RuMnAl2 (P4/mmm)

RuMnAl2 was modelled from RuFeAl2 (P4/mmm; itself made from FeAl by substitution) by replacing Fe by Mn.

Method
VASP relaxed the cell in PBEsol, with PBE PAW potentials (Al, Mn_pv, Ru_pv), a 500 eV cutoff, Gaussian smearing of 0.1 eV. A copy was also relaxed with the machine-learned potential SevenNet-0.

Computing times, on virtual CPUs of a shared server
Method | k-points | One run
PBEsol (VASP) | 14×14×7 | 3.8 min on 1 CPU
SevenNet-0 | n/a | under 1 s on 1 CPU
One run is the wall time to compute the 4-atom cell from scratch, at fixed geometry with those k-points, plus any analysis of its bands, orbitals and charges, which differs between methods.

The density of states is a broadened average over interpolated bands, and can be 20% or more from the value at the Fermi level itself. In a related crystal, the spin moment per atom still moved on a denser k-mesh. The formation energy's elemental references include antiferromagnetic fcc Mn. The Fermi velocity is from interpolated bands, which at times puts it 10 to 20% too low. Bulk RuMnAl2 was computed with parallel spins. At its relaxed geometry under PBEsol, the lower of two antiparallel starts ends within 15 meV per magnetic atom, so the true order is left open.

Structure
The crystal is tetragonal (P4/mmm). Its primitive cell in fractional coordinates:
a, b, c = 2.965, 2.965, 5.937 Å; α, β, γ = 90°, 90°, 90°
Al 0 0 0.7407
Al 0 0 0.2593
Mn 0.5 0.5 0
Ru 0.5 0.5 0.5

Properties
Formation energy (eV/atom): PBEsol gives −0.440, SevenNet-0 gives −0.522
Spin moment per atom (μB): PBEsol gives 0.60
Volume per atom (Å³): PBEsol gives 13.05, SevenNet-0 gives 13.43
Bulk modulus (GPa): SevenNet-0 gives 105
Density of states at E_F (states/eV per atom): PBEsol gives 0.59
Mean Fermi velocity (10⁵ m/s): PBEsol gives 3.6

It has no band gap in PBEsol, and the states at the Fermi level are mainly Mn d and Ru d.

Stability
At 0 K, SevenNet-0 finds it unstable, with imaginary vibration in a supercell of 16 atoms (down to 40i cm⁻¹).